Relaxed structures: Al4N2AsSb

Hydrostatic pressure was applied to Al4N2AsSb. The atoms and the lattice relaxed at each pressure.

Al4N2AsSb (P3m1), unstable to distortion according to a learned potential, relaxed in PBEsol (VASP):
{"group": "P3m1", "cell": {"a": 3.168, "c": 14.589}, "sites": [["Al", "1a", 0, 0, 0.3568], ["Al", "1a", 0, 0, 0.6938], ["Al", "1c", "2/3", "1/3", 0.5263], ["Al", "1c", "2/3", "1/3", 0.9847], ["As", "1a", 0, 0, 0.8673], ["N", "1a", 0, 0, 0.4921], ["N", "1c", "2/3", "1/3", 0.6593], ["Sb", "1c", "2/3", "1/3", 0.1708]]}

Al4N2AsSb (P3m1), at 5 GPa, relaxed in PBEsol (VASP):
{"group": "P3m1", "cell": {"a": 3.101, "c": 14.426}, "sites": [["Al", "1a", 0, 0, 0.3524], ["Al", "1a", 0, 0, 0.694], ["Al", "1c", "2/3", "1/3", 0.5237], ["Al", "1c", "2/3", "1/3", 0.9919], ["As", "1a", 0, 0, 0.8659], ["N", "1a", 0, 0, 0.4866], ["N", "1c", "2/3", "1/3", 0.6562], ["Sb", "1c", "2/3", "1/3", 0.1804]]}

Al4N2AsSb (P3m1), at 10 GPa, relaxed in PBEsol (VASP):
{"group": "P3m1", "cell": {"a": 3.061, "c": 14.257}, "sites": [["Al", "1a", 0, 0, 0.3505], ["Al", "1a", 0, 0, 0.6949], ["Al", "1c", "2/3", "1/3", 0.523], ["Al", "1c", "2/3", "1/3", 0.9939], ["As", "1a", 0, 0, 0.8661], ["N", "1a", 0, 0, 0.4848], ["N", "1c", "2/3", "1/3", 0.6558], ["Sb", "1c", "2/3", "1/3", 0.182]]}

Al4N2AsSb (P3m1), at 15 GPa, relaxed in PBEsol (VASP):
{"group": "P3m1", "cell": {"a": 3.024, "c": 14.136}, "sites": [["Al", "1a", 0, 0, 0.3494], ["Al", "1a", 0, 0, 0.6957], ["Al", "1c", "2/3", "1/3", 0.5228], ["Al", "1c", "2/3", "1/3", 0.9952], ["As", "1a", 0, 0, 0.8661], ["N", "1a", 0, 0, 0.4834], ["N", "1c", "2/3", "1/3", 0.6555], ["Sb", "1c", "2/3", "1/3", 0.1828]]}

Al4N2AsSb (P3m1), at 20 GPa, relaxed in PBEsol (VASP):
{"group": "P3m1", "cell": {"a": 2.99, "c": 14.047}, "sites": [["Al", "1a", 0, 0, 0.3486], ["Al", "1a", 0, 0, 0.6964], ["Al", "1c", "2/3", "1/3", 0.5227], ["Al", "1c", "2/3", "1/3", 0.9965], ["As", "1a", 0, 0, 0.866], ["N", "1a", 0, 0, 0.4823], ["N", "1c", "2/3", "1/3", 0.6551], ["Sb", "1c", "2/3", "1/3", 0.1834]]}
